Trigonal SnHgBe2Te4 from first principles

This crystal was built from CdHgZn2Te4 (P3m1; itself made from CdTe by substitution) by replacing Zn by Be, then replacing Cd by Sn.

Method
The geometry is from r2SCAN (our DFT code, 500 eV cutoff) under symmetry constraints. Values from PBEsol (our DFT code) and the machine-learned potential PET-MAD-S 1.6 follow a separate relaxation.

Computing times, on virtual CPUs of a shared AMD EPYC server
Method | k-points | One run
r2SCAN (our DFT code) | 10×10×3 | 88 s on 1 CPU
PBEsol (our DFT code) | 10×10×3 | 53 s on 1 CPU
rSCAN (VASP) | 10×10×3 | not given
rMGGAC (VASP) | 10×10×3 | not given
HSE06 (VASP) | 5×5×2 | not given
PET-MAD-S 1.6 | n/a | under 1 s on 1 CPU
One run is the wall time to compute the 8-atom cell from scratch, at fixed geometry with those k-points, plus any analysis of its bands, orbitals and charges, which differs between methods.

A machine-learned potential finds that this structure, once disturbed, distorts and gains at least 46 meV per atom. The density of states is a broadened average over interpolated bands, and can be 20% or more from the value at the Fermi level itself.

Structure
The crystal is trigonal (P3m1). Its primitive cell in extended XYZ format, in Å:
8
Lattice="4.1431 0 0 -2.0715 3.588 0 0 0 16.0867" pbc="T T T"
Be 0 2.392 8.331
Be 2.072 1.196 11.582
Sn 0 2.392 15.846
Te 0 2.392 3.35
Te 2.072 1.196 7.594
Te 0 2.392 10.851
Te 2.072 1.196 14.085
Hg 2.072 1.196 4.773

Stability
At 0 K, r2SCAN finds no imaginary vibration at the zone centre, though PBEsol finds a vibration that is very soft or unstable.

Properties
Property | r2SCAN | PBEsol | PET-MAD-S 1.6
Formation energy (eV/atom) | −0.193 | −0.127 | −0.215
Volume per atom (Å³) | 29.89 | 28.70 | 29.88
Density of states at E_F (states/eV per atom) | 0.31 | 0.31 | n/a
Highest phonon at Γ (cm⁻¹) | 429 | 447 | 434

It has no band gap in r2SCAN, and the states at the Fermi level are mainly Te p and Sn p.